Relaxed structures: W3S5Se

Sheets with different numbers of (001) layers were taken from layered W3S5Se, stacked as in the bulk. Indices refer to the conventional cell of the ordered crystal (Cm). On the hexagonal axes of the simpler crystal in which S and Se aren't told apart, (001) is of the type {0001}. Each sheet stands free in vacuum, and its atoms and in-plane lattice relaxed.

W3S5Se (Cm), relaxed in PBE+D3(BJ) (GPAW):
{"group": "Cm", "cell": {"a": 16.496, "b": 3.177, "c": 6.371, "beta": 106.64}, "sites": [["S", "2a", 0.0841, 0.5, 0.2537], ["S", "2a", 0.195, 0, 0.744], ["S", "2a", 0.2509, 0, 0.2592], ["S", "2a", 0.3596, 0.5, 0.7448], ["S", "2a", 0.4169, 0.5, 0.2586], ["Se", "2a", 0.0244, 0.5, 0.7176], ["W", "2a", 0.168, 0.5, 0.0006], ["W", "2a", 0.3334, 0, 0.0022], ["W", "2a", 0.499, 0.5, 0.001]]}

A sheet of W3S5Se (Cm), 1 layer, relaxed in PBE+D3(BJ) (GPAW):
9
Lattice="8.4024 -0.0003 0 -0.6011 3.1212 0 0 0 16.3067" pbc="T T F"
S 3.595 0.692 6.497
S 0.6 1.734 6.536
S 6.005 2.775 6.489
W 5.401 1.04 8.057
W 2.417 2.084 8.081
W 7.784 3.118 8.085
S 3.624 0.698 9.641
S 5.976 2.769 9.635
Se 0.602 1.734 9.822

A sheet of W3S5Se (Cm), 2 layers, relaxed in PBE+D3(BJ) (GPAW):
18
Lattice="8.4005 -0.0002 0 -0.6009 3.1202 0 0 0 22.4153" pbc="T T F"
S 3.598 0.693 6.484
S 0.602 1.734 6.518
S 6.001 2.774 6.478
W 5.401 1.04 8.049
W 2.419 2.084 8.065
W 7.782 3.117 8.067
S 3.621 0.697 9.628
S 5.979 2.769 9.624
Se 0.602 1.734 9.797
S 5.387 1.038 12.62
S 7.785 3.117 12.622
S 2.396 2.079 12.658
W 1.773 0.342 14.203
W 7.188 1.384 14.185
W 4.209 2.429 14.203
S 5.411 1.042 15.766
S 7.769 3.114 15.76
Se 2.391 2.078 15.94
